Cubic Cs2NaTiI6 from first principles

This crystal was modelled from Cs2NaTiBr6 (Fm-3m) by replacing Br by I.

How was it computed?
Our DFT code relaxed the cell in PBEsol, with our DFT code's soft PAW datasets, plane waves to 420 eV, Gaussian smearing of 0.1 eV. A copy was also relaxed with the machine-learned potential PET-OMat-S and r2SCAN (our DFT code).

Computing times, on virtual CPUs of a shared AMD EPYC server
Method | k-points | One run
PBEsol (our DFT code) | 5×5×5 | 52 s on 1 CPU
v2-sregTM (VASP) | 5×5×5 | not given
r2SCAN (our DFT code) | 5×5×5 | 62 s on 1 CPU
PET-OMat-S | n/a | under 1 s on 1 CPU
PBEsol+DMFT (w2dynamics) | 6×6×6 | not given
One run is the wall time to compute the 10-atom cell from scratch, at fixed geometry with those k-points, plus any analysis of its bands, orbitals and charges, which differs between methods. DMFT's k-points and times are for primitive cells, which can have fewer atoms, and one run covers its bands and all the iterations of its loop.

PBEsol often misses the gap of magnetic compounds like this one. The formation energy's elemental references include the I2 molecule. Bulk Cs2NaTiI6 was computed with parallel spins. At its relaxed geometry under PBEsol, one antiparallel start ends within 15 meV per magnetic atom, so the true order is left open.

Where are the atoms?
The crystal is cubic (Fm-3m). Its primitive cell in fractional coordinates:
a, b, c = 8.272, 8.272, 8.272 Å; α, β, γ = 60°, 60°, 60°
Na 0 0 0
Ti 0.5 0.5 0.5
I 0.7374 0.2626 0.2626
I 0.2626 0.7374 0.7374
I 0.2626 0.7374 0.2626
I 0.7374 0.2626 0.7374
I 0.2626 0.2626 0.7374
I 0.7374 0.7374 0.2626
Cs 0.25 0.25 0.25
Cs 0.75 0.75 0.75

What does the calculation predict?
Formation energy (eV/atom): PBEsol gives −1.364, PET-OMat-S gives −1.302, r2SCAN gives −1.525
Spin moment per atom (μB): PBEsol gives 0.10, r2SCAN gives 0.10
Volume per atom (Å³): PBEsol gives 40.03, PET-OMat-S gives 43.65, r2SCAN gives 42.13
Bulk modulus (GPa): PBEsol gives 16, PET-OMat-S gives 12, r2SCAN gives 16

It has no band gap in PBEsol, and the states at the Fermi level are mainly Ti d. The hybrid HSE06 in our DFT code has no result, as its electronic state failed the program's own checks. The hybrid HSE06 in the program VASP has no result, as it failed a test of convergence. Dynamical mean-field theory (PBEsol+DMFT in w2dynamics; U = 4.6 eV and J = 0.57 eV on Ti d; a static U of 3 eV on I p) describes the paramagnet at 600 K. Such results depend on U and J, and a gap is typically 0.6 eV off. The paramagnet is an insulator, whose states are 85% Ti d just below the gap and 89% just above. It has a gap of about 0.7 eV and unscreened d moments of up to 1.0 μB.

What is known of its stability?
At 0 K, PBEsol finds a vibration that is very soft or unstable.